Relaxed structures: SnO

Biaxial strain was applied to a sheet of SnO in its plane. Positive strain is tensile. Only the atoms relaxed in the strained cells.

A sheet of SnO, unstable to distortion according to a learned potential, relaxed in vdW-DF-cx (VASP):
4
Lattice="3.361 0 0 0 3.6364 0 0 0 15.6976" pbc="T T F"
Sn 0 1.981 6.491
O 1.68 0.746 7.147
O 0 2.565 8.551
Sn 1.68 0.163 9.206

A sheet of SnO, unstable to distortion according to a learned potential, relaxed in PBE (SIESTA):
4
Lattice="3.4551 0 0 0 3.7918 0 0 0 15.6976" pbc="T T F"
Sn 0 2.057 6.495
O 1.728 0.787 7.115
O 0 2.683 8.583
Sn 1.728 0.161 9.203

A sheet of SnO, -1% biaxial strain in its plane, relaxed in LDA (Quantum ESPRESSO):
4
Lattice="3.2919 0 0 0 3.5421 0 0 0 15.6976" pbc="T T F"
Sn 0 1.945 6.495
O 1.646 0.711 7.15
O 0 2.482 8.547
Sn 1.646 0.174 9.203

A sheet of SnO, -1% biaxial strain in its plane, relaxed in PBE (SIESTA):
4
Lattice="3.4201 0 0 0 3.7561 0 0 0 15.6976" pbc="T T F"
Sn 0 2.054 6.487
O 1.71 0.763 7.109
O 0 2.641 8.589
Sn 1.71 0.176 9.211

A sheet of SnO, -0.5% biaxial strain in its plane, relaxed in LDA (Quantum ESPRESSO):
4
Lattice="3.3086 0 0 0 3.56 0 0 0 15.6976" pbc="T T F"
Sn 0 1.947 6.499
O 1.654 0.723 7.153
O 0 2.503 8.545
Sn 1.654 0.167 9.198

A sheet of SnO, -0.5% biaxial strain in its plane, relaxed in PBE (SIESTA):
4
Lattice="3.4374 0 0 0 3.7751 0 0 0 15.6976" pbc="T T F"
Sn 0 2.055 6.491
O 1.719 0.776 7.112
O 0 2.664 8.585
Sn 1.719 0.168 9.207

A sheet of SnO, +0.5% biaxial strain in its plane, relaxed in LDA (Quantum ESPRESSO):
4
Lattice="3.3418 0 0 0 3.5958 0 0 0 15.6976" pbc="T T F"
Sn 0 1.95 6.508
O 1.671 0.747 7.158
O 0 2.545 8.539
Sn 1.671 0.152 9.19

A sheet of SnO, +0.5% biaxial strain in its plane, relaxed in PBE (SIESTA):
4
Lattice="3.472 0 0 0 3.8131 0 0 0 15.6976" pbc="T T F"
Sn 0 2.058 6.499
O 1.736 0.801 7.119
O 0 2.708 8.579
Sn 1.736 0.152 9.199

A sheet of SnO, +1% biaxial strain in its plane, relaxed in LDA (Quantum ESPRESSO):
4
Lattice="3.3584 0 0 0 3.6136 0 0 0 15.6976" pbc="T T F"
Sn 0 1.951 6.512
O 1.679 0.759 7.161
O 0 2.566 8.536
Sn 1.679 0.144 9.185

A sheet of SnO, +1% biaxial strain in its plane, relaxed in vdW-DF-cx (VASP):
4
Lattice="3.3946 0 0 0 3.6743 0 0 0 15.6976" pbc="T T F"
Sn 0 1.984 6.499
O 1.697 0.772 7.153
O 0 2.609 8.544
Sn 1.697 0.147 9.198

A sheet of SnO, +1% biaxial strain in its plane, relaxed in PBE (SIESTA):
4
Lattice="3.4892 0 0 0 3.832 0 0 0 15.6976" pbc="T T F"
Sn 0 2.06 6.503
O 1.745 0.814 7.122
O 0 2.73 8.575
Sn 1.745 0.144 9.194
